Crystal record: CoCd5O6 (P3m1)

CoCd5O6 was modelled from CoZn5O6 (P3m1; itself made from ZnO by substitution) by replacing Zn by Cd.

The geometry is from PBEsol (VASP, 520 eV cutoff) under symmetry constraints. Single-point runs followed with LDA (Quantum ESPRESSO). Values from the machine-learned potential CHGNet 0.3.0 follow a separate relaxation.

Computing times, on virtual CPUs of a shared server
Method | k-points | One run
PBEsol (VASP) | 11×11×2 | not given
LDA (Quantum ESPRESSO) | 11×11×2 | 3.6 min on 8 CPUs
CHGNet 0.3.0 | n/a | under 1 s on 1 CPU
One run is the wall time to compute the 12-atom cell from scratch, at fixed geometry with those k-points, plus any analysis of its bands, orbitals and charges, which differs between methods.

PBEsol often misses the gap of magnetic compounds like this one. The density of states is a broadened average over interpolated bands, and can be 20% or more from the value at the Fermi level itself. The spins were started parallel, and another order may lie lower.

The crystal is trigonal (P3m1). Its primitive cell in extended XYZ format, in Å:
12
Lattice="-1.7555 3.0407 0 -1.7555 -3.0407 0 0 0 17.3274" pbc="T T T"
O 0 0 4.77
O -1.756 1.014 2.456
O 0 0 10.777
O -1.756 1.014 7.769
O 0 0 16.773
O -1.756 1.014 13.777
Co 0 0 2.889
Cd -1.756 1.014 0.224
Cd 0 0 8.605
Cd -1.756 1.014 5.61
Cd 0 0 14.573
Cd -1.756 1.014 11.593

Property | Method and value
Formation energy (eV/atom) | PBEsol gives −0.916
Spin moment per atom (μB) | PBEsol gives 0.26, LDA gives 0.26
Volume per atom (Å³) | PBEsol gives 15.42, CHGNet 0.3.0 gives 16.25
Bulk modulus (GPa) | CHGNet 0.3.0 gives 90
Density of states within 0.4 eV of E_F (states/eV per atom) | PBEsol gives 0.22, LDA gives 0.30

It has no band gap in PBEsol, and the states at the Fermi level are mainly Co d. In Quantum ESPRESSO, PBEsol gives a density of states within 0.4 eV of E_F of 0.26 states/eV per atom.

At 0 K, CHGNet 0.3.0 finds it unstable, with imaginary vibration in a supercell of 48 atoms (down to 28i cm⁻¹).